Relaxed structures: Sc3Pd2Al3Si

In Sc3Pd2Al3Si, every Al atom was replaced by Mg, Zn or Ga. Each began in the structure of Sc3Pd2Al3Si, and the atoms and the lattice relaxed within its symmetry.

Sc3Pd2Al3Si (P-62m), relaxed in LDA (VASP):
{"group": "P-62m", "cell": {"a": 7.01, "c": 3.553}, "sites": [["Al", "3g", 0, 0.2647, 0.5], ["Pd", "2d", "1/3", "2/3", 0.5], ["Sc", "3f", 0, 0.6052, 0], ["Si", "1a", 0, 0, 0]]}

Sc3Pd2Al3Si (P-62m), relaxed in TM (VASP):
{"group": "P-62m", "cell": {"a": 7.094, "c": 3.574}, "sites": [["Al", "3g", 0, 0.2621, 0.5], ["Pd", "2d", "1/3", "2/3", 0.5], ["Sc", "3f", 0, 0.6055, 0], ["Si", "1a", 0, 0, 0]]}

Sc3Pd2Al3Si (P-62m), relaxed in HSE06 (our DFT code):
{"group": "P-62m", "cell": {"a": 7.117, "c": 3.612}, "sites": [["Al", "3g", 0, 0.2632, 0.5], ["Pd", "2d", "1/3", "2/3", 0.5], ["Sc", "3f", 0, 0.6045, 0], ["Si", "1a", 0, 0, 0]]}

Sc3Pd2Al3Si (P-62m), relaxed in optB88-vdW (SIESTA):
{"group": "P-62m", "cell": {"a": 7.145, "c": 3.634}, "sites": [["Al", "3g", 0, 0.2628, 0.5], ["Pd", "2d", "1/3", "2/3", 0.5], ["Sc", "3f", 0, 0.6047, 0], ["Si", "1a", 0, 0, 0]]}

Sc3Pd2Mg3Si (P-62m), relaxed in LDA (VASP):
{"group": "P-62m", "cell": {"a": 7.291, "c": 3.553}, "sites": [["Mg", "3g", 0, 0.2626, 0.5], ["Pd", "2d", "1/3", "2/3", 0.5], ["Sc", "3f", 0, 0.5996, 0], ["Si", "1a", 0, 0, 0]]}

Sc3Pd2Mg3Si (P-62m), relaxed in r2SCAN (our DFT code):
{"group": "P-62m", "cell": {"a": 7.385, "c": 3.658}, "sites": [["Mg", "3g", 0, 0.2588, 0.5], ["Pd", "2d", "1/3", "2/3", 0.5], ["Sc", "3f", 0, 0.5979, 0], ["Si", "1a", 0, 0, 0]]}

Sc3Pd2Mg3Si (P-62m), relaxed in TM (VASP):
{"group": "P-62m", "cell": {"a": 7.407, "c": 3.575}, "sites": [["Mg", "3g", 0, 0.2606, 0.5], ["Pd", "2d", "1/3", "2/3", 0.5], ["Sc", "3f", 0, 0.6003, 0], ["Si", "1a", 0, 0, 0]]}

Sc3Pd2Mg3Si (P-62m), relaxed in HSE06 (our DFT code):
{"group": "P-62m", "cell": {"a": 7.397, "c": 3.663}, "sites": [["Mg", "3g", 0, 0.259, 0.5], ["Pd", "2d", "1/3", "2/3", 0.5], ["Sc", "3f", 0, 0.599, 0], ["Si", "1a", 0, 0, 0]]}

Sc3Pd2Zn3Si (P-62m), relaxed in LDA (VASP):
{"group": "P-62m", "cell": {"a": 7.0, "c": 3.412}, "sites": [["Pd", "2d", "1/3", "2/3", 0.5], ["Sc", "3f", 0, 0.6017, 0], ["Si", "1a", 0, 0, 0], ["Zn", "3g", 0, 0.2596, 0.5]]}

Sc3Pd2Zn3Si (P-62m), relaxed in r2SCAN (our DFT code):
{"group": "P-62m", "cell": {"a": 7.096, "c": 3.5}, "sites": [["Pd", "2d", "1/3", "2/3", 0.5], ["Sc", "3f", 0, 0.6007, 0], ["Si", "1a", 0, 0, 0], ["Zn", "3g", 0, 0.2562, 0.5]]}

Sc3Pd2Zn3Si (P-62m), relaxed in TM (VASP):
{"group": "P-62m", "cell": {"a": 7.086, "c": 3.455}, "sites": [["Pd", "2d", "1/3", "2/3", 0.5], ["Sc", "3f", 0, 0.6028, 0], ["Si", "1a", 0, 0, 0], ["Zn", "3g", 0, 0.256, 0.5]]}

Sc3Pd2Zn3Si (P-62m), relaxed in HSE06 (our DFT code):
{"group": "P-62m", "cell": {"a": 7.155, "c": 3.497}, "sites": [["Pd", "2d", "1/3", "2/3", 0.5], ["Sc", "3f", 0, 0.6019, 0], ["Si", "1a", 0, 0, 0], ["Zn", "3g", 0, 0.2579, 0.5]]}

Sc3Pd2Zn3Si (P-62m), relaxed in optB88-vdW (SIESTA):
{"group": "P-62m", "cell": {"a": 7.116, "c": 3.519}, "sites": [["Pd", "2d", "1/3", "2/3", 0.5], ["Sc", "3f", 0, 0.5998, 0], ["Si", "1a", 0, 0, 0], ["Zn", "3g", 0, 0.2578, 0.5]]}

Sc3Pd2Ga3Si (P-62m), relaxed in LDA (VASP):
{"group": "P-62m", "cell": {"a": 7.015, "c": 3.48}, "sites": [["Ga", "3g", 0, 0.2708, 0.5], ["Pd", "2d", "1/3", "2/3", 0.5], ["Sc", "3f", 0, 0.6102, 0], ["Si", "1a", 0, 0, 0]]}

Sc3Pd2Ga3Si (P-62m), relaxed in r2SCAN (our DFT code):
{"group": "P-62m", "cell": {"a": 7.116, "c": 3.556}, "sites": [["Ga", "3g", 0, 0.2688, 0.5], ["Pd", "2d", "1/3", "2/3", 0.5], ["Sc", "3f", 0, 0.6096, 0], ["Si", "1a", 0, 0, 0]]}

Sc3Pd2Ga3Si (P-62m), relaxed in TM (VASP):
{"group": "P-62m", "cell": {"a": 7.118, "c": 3.493}, "sites": [["Ga", "3g", 0, 0.2698, 0.5], ["Pd", "2d", "1/3", "2/3", 0.5], ["Sc", "3f", 0, 0.6119, 0], ["Si", "1a", 0, 0, 0]]}

Sc3Pd2Ga3Si (P-62m), relaxed in HSE06 (our DFT code):
{"group": "P-62m", "cell": {"a": 7.136, "c": 3.557}, "sites": [["Ga", "3g", 0, 0.269, 0.5], ["Pd", "2d", "1/3", "2/3", 0.5], ["Sc", "3f", 0, 0.6097, 0], ["Si", "1a", 0, 0, 0]]}

Sc3Pd2Ga3Si (P-62m), held on the lattice of Sc3Pd2Al3Si, relaxed in PBEsol (our DFT code):
{"group": "P-62m", "cell": {"a": 7.067, "c": 3.583}, "sites": [["Ga", "3g", 0, 0.2692, 0.5], ["Pd", "2d", "1/3", "2/3", 0.5], ["Sc", "3f", 0, 0.6082, 0], ["Si", "1a", 0, 0, 0]]}

Sc3Pd2Ga3Si (P-62m), held on the lattice of Sc3Pd2Al3Si, relaxed in LDA (VASP):
{"group": "P-62m", "cell": {"a": 7.01, "c": 3.553}, "sites": [["Ga", "3g", 0, 0.2698, 0.5], ["Pd", "2d", "1/3", "2/3", 0.5], ["Sc", "3f", 0, 0.608, 0], ["Si", "1a", 0, 0, 0]]}

Sc3Pd2Ga3Si (P-62m), held on the lattice of Sc3Pd2Al3Si, relaxed in r2SCAN (our DFT code):
{"group": "P-62m", "cell": {"a": 7.1, "c": 3.614}, "sites": [["Ga", "3g", 0, 0.268, 0.5], ["Pd", "2d", "1/3", "2/3", 0.5], ["Sc", "3f", 0, 0.6079, 0], ["Si", "1a", 0, 0, 0]]}

Sc3Pd2Ga3Si (P-62m), held on the lattice of Sc3Pd2Al3Si, relaxed in TM (VASP):
{"group": "P-62m", "cell": {"a": 7.092, "c": 3.575}, "sites": [["Ga", "3g", 0, 0.2667, 0.5], ["Pd", "2d", "1/3", "2/3", 0.5], ["Sc", "3f", 0, 0.608, 0], ["Si", "1a", 0, 0, 0]]}

Sc3Pd2Ga3Si (P-62m), held on the lattice of Sc3Pd2Al3Si, relaxed in HSE06 (our DFT code):
{"group": "P-62m", "cell": {"a": 7.116, "c": 3.612}, "sites": [["Ga", "3g", 0, 0.2682, 0.5], ["Pd", "2d", "1/3", "2/3", 0.5], ["Sc", "3f", 0, 0.6078, 0], ["Si", "1a", 0, 0, 0]]}
